Relaxed structures: GaAl4N2P3

In GaAl4N2P3, one Al atom in 20 (site 1 of 2) was replaced by Zn, Hg or Pb. All runs used one cell of 50 atoms, in which the atoms and the lattice relaxed.

GaAl4N2P3 (I-4m2), relaxed in r2SCAN+rVV10:
{"group": "I-4m2", "cell": {"a": 3.574, "c": 24.536}, "sites": [["Al", "4e", 0, 0, 0.1173], ["Al", "4e", 0, 0, 0.309], ["Ga", "2b", 0, 0, 0.5], ["N", "4f", 0, 0.5, 0.6539], ["P", "2c", 0, 0.5, 0.25], ["P", "4f", 0, 0.5, 0.0582]]}

GaAl4N2P3 (I-4m2), relaxed in CAM-B3LYP:
{"group": "I-4m2", "cell": {"a": 3.569, "c": 24.736}, "sites": [["Al", "4e", 0, 0, 0.1166], ["Al", "4e", 0, 0, 0.3083], ["Ga", "2b", 0, 0, 0.5], ["N", "4f", 0, 0.5, 0.654], ["P", "2c", 0, 0.5, 0.25], ["P", "4f", 0, 0.5, 0.0581]]}

Zn substituting for Al (site 1 of 2) in GaAl4N2P3 (I-4m2), 1 in 20, spin-polarized, relaxed in r2SCAN:
50
Lattice="-7.1838 3.5288 0 -3.5921 -7.0582 0 1.7959 -5.2935 12.4511" pbc="T T T"
Ga -5.388 -5.294 0.003
P -8.98 -3.529 1.466
P -5.385 -3.525 1.467
P -1.798 -3.536 1.47
P -5.386 0.006 1.47
P -1.799 -0.004 1.467
Al -3.593 -7.055 2.922
Al -7.183 -3.533 2.922
Al -3.592 -3.526 2.927
Al -7.184 0 2.926
Al -3.592 -0.003 2.927
N -7.177 -5.298 3.832
N -3.599 -5.29 3.832
N -7.18 -1.77 3.829
N -3.592 -1.765 3.841
N -0.004 -1.759 3.829
Al -8.978 -5.296 4.753
Al -5.388 -5.294 4.773
Al -1.798 -5.291 4.753
Al -5.393 -1.779 4.769
Al -1.791 -1.75 4.769
P -1.796 -7.058 6.194
P -1.79 -3.519 6.21
P -5.394 -0.01 6.21
P -5.394 -7.049 6.253
P -5.382 -3.539 6.253
Al -7.211 -7.025 7.682
Al -3.571 -7.015 7.67
Al -7.205 -3.572 7.67
Al -3.565 -3.563 7.682
Al 0 -3.529 7.66
N -3.618 -8.814 8.617
N -7.356 -5.295 8.557
N -3.42 -5.292 8.557
N 0.026 -5.302 8.617
N -3.592 -1.765 8.624
Al -5.398 -8.798 9.511
Al -1.846 -8.821 9.513
Zn -5.388 -5.294 9.527
Al -1.747 -5.295 9.513
Al -5.378 -1.79 9.511
P -1.804 -10.601 11.03
P -1.796 -7.058 11.042
P -5.389 -7.048 11.043
P -5.387 -3.539 11.043
P -1.789 -3.516 11.03
Ga -7.182 -7.06 12.442
Ga -3.599 -7.052 12.45
Ga 0.007 -7.065 12.45
Ga -3.594 -3.527 12.442

Zn substituting for Al (site 1 of 2) in GaAl4N2P3 (I-4m2), 1 in 20, spin-polarized, relaxed in PBEsol:
50
Lattice="-7.191 3.5289 0 -3.5957 -7.0586 0 1.7976 -5.2938 12.3796" pbc="T T T"
Ga -5.393 -5.294 0.004
P -8.989 -3.53 1.461
P -5.391 -3.524 1.464
P -1.8 -3.537 1.467
P -5.391 0.007 1.467
P -1.8 -0.005 1.464
Al -3.595 -7.054 2.921
Al -7.192 -3.534 2.921
Al -3.597 -3.526 2.925
Al -7.191 0 2.925
Al -3.595 -0.003 2.925
N -7.184 -5.298 3.813
N -3.602 -5.29 3.813
N -7.188 -1.77 3.81
N -3.596 -1.765 3.821
N -0.003 -1.759 3.81
Al -8.987 -5.297 4.715
Al -5.393 -5.294 4.734
Al -1.8 -5.292 4.715
Al -5.399 -1.778 4.729
Al -1.792 -1.751 4.729
P -5.399 -7.051 6.215
P -1.798 -7.059 6.162
P -5.387 -3.537 6.215
P -1.793 -3.52 6.177
P -5.398 -0.01 6.177
Al -7.214 -7.029 7.646
Al -3.578 -7.019 7.635
Al -7.209 -3.569 7.635
Al -3.572 -3.559 7.646
Al 0 -3.529 7.626
N -7.348 -5.296 8.513
N -3.439 -5.292 8.513
N -3.621 -8.814 8.568
N 0.025 -5.303 8.568
N -3.596 -1.765 8.574
Al -5.403 -8.797 9.441
Al -1.845 -8.822 9.446
Zn -5.393 -5.294 9.441
Al -1.751 -5.295 9.446
Al -5.384 -1.792 9.441
P -1.805 -10.604 10.965
P -1.798 -7.059 10.979
P -5.394 -7.036 10.97
P -5.393 -3.552 10.97
P -1.791 -3.513 10.965
Ga -7.187 -7.06 12.369
Ga -3.606 -7.051 12.377
Ga 0.01 -7.066 12.377
Ga -3.6 -3.528 12.369

Hg substituting for Al (site 1 of 2) in GaAl4N2P3 (I-4m2), 1 in 20, spin-polarized, relaxed in r2SCAN:
50
Lattice="-7.2127 3.5357 0 -3.6069 -7.0725 0 1.8029 -5.3041 12.5196" pbc="T T T"
Ga -5.41 -5.305 0.003
Ga -9.053 -1.78 0.036
Ga -5.383 -1.774 0.043
Ga -1.83 -1.763 0.043
Ga -5.373 1.779 0.036
P -5.397 -3.55 1.494
P -9.016 -3.537 1.515
P -1.803 -3.542 1.49
P -5.41 0.005 1.49
P -1.816 0.014 1.494
Al -3.615 -7.072 2.948
Al -7.205 -3.537 2.948
Al -7.213 0 2.949
Al -3.604 -3.537 2.952
Al -3.609 0 2.952
N -7.202 -1.774 3.844
N -0.011 -1.762 3.844
N -7.204 -5.309 3.851
N -3.616 -5.3 3.851
N -3.607 -1.768 3.86
Al -9.013 -5.308 4.758
Al -5.41 -5.305 4.793
Al -1.807 -5.301 4.758
Al -5.416 -1.793 4.787
Al -1.797 -1.744 4.787
P -1.804 -7.072 6.181
P -1.787 -3.52 6.211
P -5.426 -0.016 6.211
P -5.421 -7.055 6.285
P -5.399 -3.554 6.285
Al -7.267 -7.028 7.691
Al -3.567 -7.023 7.674
Al -7.253 -3.587 7.674
Al -3.553 -3.581 7.691
Al 0 -3.536 7.669
N -7.547 -5.301 8.514
N -3.273 -5.308 8.514
N -3.665 -8.831 8.645
N 0.058 -5.313 8.645
N -3.607 -1.768 8.652
Al -5.436 -8.835 9.538
Al -5.384 -1.775 9.538
Al -1.922 -8.831 9.557
Al -1.686 -5.314 9.557
Hg -5.41 -5.305 9.715
P -1.812 -10.603 11.089
P -1.804 -7.072 11.105
P -1.796 -3.542 11.089
P -5.414 -7.234 11.22
P -5.406 -3.375 11.22

Hg substituting for Al (site 1 of 2) in GaAl4N2P3 (I-4m2), 1 in 20, spin-polarized, relaxed in PBEsol:
50
Lattice="-7.22 3.5329 0 -3.6105 -7.0667 0 1.8047 -5.2998 12.4586" pbc="T T T"
Ga -5.415 -5.3 0.003
Ga -9.061 -1.778 0.033
Ga -5.391 -1.77 0.043
Ga -1.829 -1.764 0.043
Ga -5.38 1.777 0.033
P -9.025 -3.534 1.512
P -5.403 -3.546 1.492
P -1.804 -3.541 1.491
P -5.416 0.007 1.491
P -1.817 0.013 1.492
Al -3.618 -7.065 2.949
Al -7.213 -3.535 2.949
Al -3.608 -3.533 2.952
Al -7.22 0 2.953
Al -3.612 -0.001 2.952
N -7.211 -5.304 3.834
N -3.62 -5.296 3.834
N -7.211 -1.773 3.829
N -3.61 -1.767 3.844
N -0.01 -1.761 3.829
Al -9.021 -5.303 4.723
Al -1.81 -5.297 4.723
Al -5.415 -5.3 4.756
Al -5.422 -1.791 4.751
Al -1.799 -1.743 4.751
P -1.805 -7.067 6.156
P -1.792 -3.519 6.182
P -5.429 -0.015 6.182
P -5.426 -7.051 6.253
P -5.405 -3.55 6.253
Al -3.575 -7.022 7.644
Al -7.256 -3.579 7.644
Al 0 -3.533 7.638
Al -7.269 -7.026 7.66
Al -3.562 -3.574 7.66
N -7.541 -5.297 8.478
N -3.29 -5.303 8.478
N -3.668 -8.823 8.6
N 0.057 -5.31 8.6
N -3.61 -1.767 8.606
Al -5.441 -8.824 9.472
Al -1.923 -8.825 9.502
Al -1.688 -5.308 9.502
Al -5.39 -1.777 9.472
Hg -5.415 -5.3 9.637
P -1.814 -10.602 11.033
P -1.797 -3.532 11.033
P -1.805 -7.067 11.054
P -5.42 -7.219 11.157
P -5.411 -3.381 11.157

Pb substituting for Al (site 1 of 2) in GaAl4N2P3 (I-4m2), 1 in 20, spin-polarized, relaxed in r2SCAN:
50
Lattice="-7.2365 3.5702 0 -3.6191 -7.1422 0 1.8087 -5.3562 12.4497" pbc="T T T"
Ga -5.428 -5.357 0.006
Ga -9.112 -1.789 0.061
Ga -5.377 -1.787 0.075
Ga -1.861 -1.785 0.075
Ga -5.362 1.788 0.061
P -9.046 -3.572 1.506
P -5.414 -3.59 1.484
P -1.812 -3.577 1.494
P -5.425 0.005 1.494
P -1.823 0.019 1.484
Al -3.629 -7.144 2.93
Al -7.227 -3.57 2.93
Al -3.621 -3.571 2.942
Al -7.237 -0.001 2.938
Al -3.616 0 2.942
N -7.227 -5.36 3.828
N -3.629 -5.354 3.828
N -7.226 -1.794 3.822
N -3.619 -1.786 3.844
N -0.011 -1.778 3.822
Al -9.041 -5.362 4.711
Al -1.815 -5.352 4.711
Al -5.428 -5.357 4.754
Al -5.435 -1.814 4.751
Al -1.802 -1.757 4.751
P -1.81 -7.142 6.122
P -5.441 -7.12 6.248
P -5.415 -3.594 6.248
P -1.778 -3.559 6.16
P -5.459 -0.013 6.16
Al -7.314 -7.118 7.627
Al -3.563 -7.119 7.613
Al -7.293 -3.595 7.613
Al -3.542 -3.596 7.627
Al 0 -3.571 7.636
N -3.237 -5.365 8.459
N -7.619 -5.349 8.459
N -3.692 -8.915 8.595
N 0.072 -5.369 8.595
N -3.619 -1.786 8.6
Al -5.46 -8.939 9.506
Al -1.966 -8.915 9.535
Al -1.654 -5.369 9.535
Al -5.397 -1.775 9.506
Pb -5.428 -5.357 9.589
P -1.821 -10.701 11.011
P -1.81 -7.142 11.035
P -1.799 -3.583 11.011
P -5.434 -7.336 11.191
P -5.422 -3.378 11.191

Pb substituting for Al (site 1 of 2) in GaAl4N2P3 (I-4m2), 1 in 20, spin-polarized, relaxed in PBEsol:
50
Lattice="-7.2455 3.5727 0 -3.6236 -7.147 0 1.811 -5.3598 12.3645" pbc="T T T"
Ga -5.435 -5.361 0.003
Ga -9.126 -1.79 0.061
Ga -5.382 -1.786 0.078
Ga -1.864 -1.788 0.078
Ga -5.366 1.789 0.061
P -9.058 -3.574 1.503
P -5.421 -3.595 1.48
P -1.812 -3.582 1.492
P -5.434 0.008 1.492
P -1.825 0.021 1.48
Al -3.634 -7.148 2.928
Al -7.236 -3.573 2.928
Al -3.626 -3.573 2.939
Al -7.246 -0.001 2.94
Al -3.62 -0.001 2.939
N -7.236 -5.363 3.803
N -3.634 -5.358 3.803
N -7.234 -1.795 3.799
N -3.623 -1.787 3.821
N -0.012 -1.779 3.799
Al -9.053 -5.363 4.663
Al -5.435 -5.361 4.706
Al -1.817 -5.358 4.663
Al -5.44 -1.817 4.708
Al -1.806 -1.757 4.708
P -1.812 -7.147 6.081
P -1.781 -3.564 6.115
P -5.465 -0.01 6.115
P -5.448 -7.123 6.204
P -5.422 -3.598 6.204
Al -7.32 -7.122 7.581
Al -3.57 -7.127 7.568
Al -7.3 -3.594 7.568
Al -3.55 -3.599 7.581
Al 0 -3.573 7.59
N -7.61 -5.352 8.406
N -3.26 -5.369 8.406
N -3.697 -8.92 8.529
N 0.072 -5.373 8.529
N -3.623 -1.787 8.53
Al -5.467 -8.944 9.414
Al -5.403 -1.777 9.414
Al -1.967 -8.922 9.458
Pb -5.435 -5.361 9.527
Al -1.658 -5.372 9.458
P -1.823 -10.714 10.929
P -1.801 -3.579 10.929
P -1.812 -7.147 10.958
P -5.44 -7.357 11.115
P -5.43 -3.364 11.115

Pb substituting for Al (site 1 of 2) in GaAl4N2P3 (I-4m2), 1 in 20, spin-polarized, relaxed in r2SCAN+rVV10:
50
Lattice="-7.2259 3.5648 0 -3.6139 -7.1314 0 1.806 -5.3481 12.4171" pbc="T T T"
Ga -5.42 -5.349 0.005
Ga -9.099 -1.786 0.061
Ga -5.369 -1.783 0.075
Ga -1.858 -1.783 0.075
Ga -5.353 1.785 0.061
P -9.033 -3.566 1.501
P -5.406 -3.585 1.48
P -1.809 -3.572 1.491
P -5.418 0.006 1.491
P -1.821 0.019 1.48
Al -3.624 -7.133 2.924
Al -7.217 -3.565 2.924
Al -3.616 -3.566 2.937
Al -7.226 -0.001 2.934
Al -3.611 -0.001 2.937
N -7.216 -5.352 3.818
N -3.624 -5.346 3.818
N -7.215 -1.791 3.812
N -3.613 -1.783 3.834
N -0.011 -1.775 3.812
Al -9.028 -5.353 4.695
Al -5.42 -5.349 4.739
Al -1.813 -5.344 4.695
Al -5.427 -1.812 4.737
Al -1.8 -1.754 4.737
P -1.807 -7.131 6.106
P -1.776 -3.553 6.143
P -5.451 -0.013 6.143
P -5.434 -7.108 6.232
P -5.407 -3.589 6.232
Al -7.303 -7.107 7.609
Al -3.559 -7.109 7.595
Al -7.282 -3.588 7.595
Al -3.537 -3.591 7.609
Al 0 -3.565 7.618
N -3.234 -5.357 8.438
N -7.606 -5.34 8.438
N -3.687 -8.901 8.572
N 0.073 -5.362 8.572
N -3.613 -1.783 8.576
Al -5.452 -8.924 9.478
Al -1.964 -8.901 9.51
Al -1.651 -5.361 9.51
Al -5.389 -1.773 9.478
Pb -5.42 -5.349 9.562
P -1.819 -10.686 10.981
P -1.807 -7.131 11.006
P -1.796 -3.576 10.981
P -5.426 -7.324 11.162
P -5.414 -3.373 11.162

Pb substituting for Al (site 1 of 2) in GaAl4N2P3 (I-4m2), 1 in 20, spin-polarized, relaxed in CAM-B3LYP:
50
Lattice="-7.2238 3.5639 0 -3.6127 -7.1292 0 1.8056 -5.3465 12.4955" pbc="T T T"
Ga -5.419 -5.347 0.008
Ga -9.092 -1.787 0.059
Ga -5.369 -1.785 0.069
Ga -1.855 -1.78 0.069
Ga -5.356 1.786 0.059
P -9.03 -3.565 1.506
P -5.403 -3.581 1.488
P -1.81 -3.569 1.495
P -5.415 0.004 1.495
P -1.821 0.016 1.488
Al -3.622 -7.133 2.921
Al -7.215 -3.562 2.921
Al -3.614 -3.565 2.934
Al -7.224 -0.001 2.927
Al -3.611 0 2.934
N -7.215 -5.351 3.843
N -3.622 -5.344 3.843
N -7.214 -1.79 3.835
N -0.01 -1.775 3.835
N -3.612 -1.783 3.856
Al -9.024 -5.354 4.749
Al -1.813 -5.341 4.749
Al -5.419 -5.347 4.79
Al -5.427 -1.81 4.786
Al -1.797 -1.756 4.786
P -1.807 -7.129 6.147
P -1.775 -3.549 6.186
P -5.449 -0.016 6.186
P -5.432 -7.107 6.272
P -5.406 -3.587 6.272
Al -7.304 -7.102 7.648
Al -3.555 -7.099 7.633
Al -7.282 -3.595 7.633
Al -3.533 -3.592 7.648
Al 0 -3.564 7.655
N -3.217 -5.353 8.49
N -7.62 -5.341 8.49
N -3.686 -8.9 8.633
N 0.073 -5.359 8.633
N -3.612 -1.783 8.64
Al -5.449 -8.923 9.568
Al -1.963 -8.899 9.58
Al -1.65 -5.359 9.58
Pb -5.419 -5.347 9.618
Al -5.388 -1.771 9.568
P -1.819 -10.678 11.054
P -1.807 -7.129 11.073
P -1.794 -3.58 11.054
P -5.425 -7.296 11.221
P -5.412 -3.399 11.221

Pb substituting for Al (site 1 of 2) in GaAl4N2P3 (I-4m2), 1 in 20, spin-polarized, relaxed in HSE06:
50
Lattice="-7.2423 3.5702 0 -3.622 -7.1421 0 1.8102 -5.3562 12.4143" pbc="T T T"
Ga -5.432 -5.357 0.005
Ga -9.119 -1.79 0.062
Ga -5.382 -1.786 0.076
Ga -1.861 -1.786 0.076
Ga -5.366 1.789 0.062
P -9.054 -3.572 1.512
P -5.418 -3.59 1.491
P -1.813 -3.578 1.502
P -5.43 0.007 1.502
P -1.825 0.019 1.491
Al -3.632 -7.144 2.933
Al -7.233 -3.57 2.933
Al -3.624 -3.571 2.946
Al -7.243 -0.001 2.943
Al -3.619 0 2.946
N -7.233 -5.36 3.823
N -3.632 -5.354 3.823
N -7.232 -1.794 3.815
N -3.621 -1.786 3.837
N -0.011 -1.778 3.815
Al -9.047 -5.362 4.694
Al -5.432 -5.357 4.738
Al -1.818 -5.352 4.694
Al -5.44 -1.815 4.734
Al -1.803 -1.757 4.734
P -1.811 -7.142 6.103
P -1.779 -3.557 6.141
P -5.464 -0.014 6.141
P -5.447 -7.12 6.229
P -5.418 -3.594 6.229
Al -7.321 -7.116 7.607
Al -3.567 -7.116 7.591
Al -7.298 -3.597 7.591
Al -3.544 -3.598 7.607
Al 0 -3.571 7.616
N -3.234 -5.365 8.429
N -7.631 -5.349 8.429
N -3.698 -8.913 8.566
N 0.075 -5.371 8.566
N -3.621 -1.786 8.57
Al -5.465 -8.935 9.471
Al -1.971 -8.914 9.5
Pb -5.432 -5.357 9.542
Al -1.651 -5.369 9.5
Al -5.4 -1.779 9.471
P -1.823 -10.703 10.97
P -1.811 -7.142 10.998
P -1.8 -3.581 10.97
P -5.438 -7.324 11.148
P -5.427 -3.39 11.148
